Relaxed structures: PbSb2O6

Biaxial strain was applied to PbSb2O6 in the (11-20) plane. Positive strain is tensile. The atoms and the rest of the lattice relaxed, so that the only stress is the imposed one.

PbSb2O6 (P-31m), relaxed in PBE (GPAW):
{"group": "P-31m", "cell": {"a": 5.367, "c": 5.468}, "sites": [["O", "6k", 0, 0.3794, 0.2953], ["Pb", "1a", 0, 0, 0], ["Sb", "2d", "1/3", "2/3", 0.5]]}

PbSb2O6 (P-31m), +0.5% biaxial strain in the (11-20) plane, relaxed in PBE (GPAW):
{"group": "C2/m", "cell": {"a": 5.348, "b": 9.343, "c": 5.495, "beta": 90.15}, "sites": [["O", "4i", 0.1205, 0.5, 0.2964], ["O", "8j", 0.1886, 0.1899, 0.2962], ["Pb", "2a", 0, 0, 0], ["Sb", "4h", 0, 0.3338, 0.5]]}

PbSb2O6 (P-31m), +1% biaxial strain in the (11-20) plane, relaxed in PBE (GPAW):
{"group": "C2/m", "cell": {"a": 5.328, "b": 9.389, "c": 5.523, "beta": 90.31}, "sites": [["O", "4i", 0.1203, 0.5, 0.2973], ["O", "8j", 0.1876, 0.1901, 0.297], ["Pb", "2a", 0, 0, 0], ["Sb", "4h", 0, 0.3342, 0.5]]}

PbSb2O6 (P-31m), +1.5% biaxial strain in the (11-20) plane, relaxed in PBE (GPAW):
{"group": "C2/m", "cell": {"a": 5.309, "b": 9.436, "c": 5.55, "beta": 90.45}, "sites": [["O", "4i", 0.1201, 0.5, 0.2983], ["O", "8j", 0.1866, 0.1903, 0.2979], ["Pb", "2a", 0, 0, 0], ["Sb", "4h", 0, 0.3346, 0.5]]}

PbSb2O6 (P-31m), +1.5% biaxial strain in the (11-20) plane, other dimensions held, relaxed in PBE (GPAW):
{"group": "C2/m", "cell": {"a": 5.367, "b": 9.436, "c": 5.55, "beta": 90.0}, "sites": [["O", "4i", 0.1206, 0.5, 0.2986], ["O", "8j", 0.1892, 0.1903, 0.2983], ["Pb", "2a", 0, 0, 0], ["Sb", "4h", 0, 0.334, 0.5]]}
